Hexagonal Tb3Mn6GeSi2 from first principles

The starting structure is that of YRh2Si (P63/mmc), with Y replaced by Tb, Rh replaced by Mn, and the Si on one of its sites replaced by Ge.

VASP relaxed the atoms and the lattice in PBE, with PBE PAW potentials (Si, Mn_pv, Ge_d, Tb_3), a 520 eV cutoff, Gaussian smearing of 0.1 eV and 6×6×2 k-points along the computed cell's own vectors. The spins are collinear and spin–orbit coupling is left out, so no moment has an orbital part. An atom's moment is the part within a sphere round it, so the atoms' moments needn't add up to the cell's. In a test, such moments on V to Ni lay typically 0.2 to 0.4 μB from measured ordered moments. In a test, a search of spin orders like the one below ended with antiparallel spins for three in four known antiferromagnets, and with parallel ones for seven in eight ferromagnets.

Computing times, on virtual CPUs of a shared Intel Xeon server
Method | k-points | Work | Runs | Total CPU time
PBE (VASP) | 6×6×2 | 1 cell of 24 atoms, relaxed | 6 | 5.5 h
A total includes any relaxation, mostly from another method's geometry, and further runs for band edges, spin states, other properties or references, whose cells and meshes can differ.

The 4f electrons of Tb are frozen in the core, as in Tb³⁺, so no computed moment includes theirs. By Hund's rules the free ion has 9 μB, from spin and orbit together, and a crystal's field can lower that. The PBE formation energy is against the pure elements, each relaxed by the same method, and has no fitted corrections. In a test on known compounds, such values lay typically 0.05 eV per atom from measured enthalpies, and over 0.18 in one case of ten. It doesn't show whether the crystal is stable against other compounds.

The crystal is hexagonal (P63/mmc). Its 24-atom cell in JSON:
{"lattice_angstrom": [[5.3347, 0.0, 0.0], [-2.6674, 4.62, 0.0], [0.0, 0.0, 15.8693]], "species": ["Si", "Si", "Si", "Si", "Mn", "Mn", "Mn", "Mn", "Mn", "Mn", "Mn", "Mn", "Mn", "Mn", "Mn", "Mn", "Ge", "Ge", "Tb", "Tb", "Tb", "Tb", "Tb", "Tb"], "fractional": [[0.3333, 0.6667, 0.75], [0.0, 0.0, 0.75], [0.0, 0.0, 0.25], [0.6667, 0.3333, 0.25], [0.3376, 0.1688, 0.3677], [0.3376, 0.1688, 0.1323], [0.8312, 0.1688, 0.3677], [0.1688, 0.8312, 0.8677], [0.6624, 0.8312, 0.8677], [0.1688, 0.3376, 0.8677], [0.1688, 0.3376, 0.6323], [0.1688, 0.8312, 0.6323], [0.8312, 0.1688, 0.1323], [0.8312, 0.6624, 0.1323], [0.6624, 0.8312, 0.6323], [0.8312, 0.6624, 0.3677], [0.0, 0.0, 0.0], [0.0, 0.0, 0.5], [0.3333, 0.6667, 0.4607], [0.3333, 0.6667, 0.0393], [0.6667, 0.3333, 0.5393], [0.3333, 0.6667, 0.25], [0.6667, 0.3333, 0.9607], [0.6667, 0.3333, 0.75]]}

Spin moments in μB, without the 4f electrons of Tb, in the same order of atoms:
PBE: −0.10 −0.09 −0.09 −0.10 2.32 2.32 2.32 2.32 2.32 2.32 2.32 2.32 2.32 2.32 2.32 2.32 −0.07 −0.07 −0.26 −0.26 −0.26 −0.35 −0.26 −0.35

Net spin moment of the 24-atom cell, without the 4f electrons of Tb: PBE gives 25.91 μB
Formation energy: PBE gives −0.288 eV/atom
Volume: PBE gives 16.30 Å³ per atom

In PBE the state given has antiparallel spins that don't cancel, and no gap or one of under 0.1 eV. Its spins started with sizes of 4 μB on Mn. The crystal was first relaxed from a start with parallel spins, and two other patterns of signs were then tried at that geometry. The first state is the one given. The nearest other had antiparallel spins that cancel, and lay 14 meV per atom of Mn above it. An order that wasn't tried may lie lower. The relaxation kept the symmetry of the atoms and their starting spins. Any distortions of under 0.02 Å were then averaged out.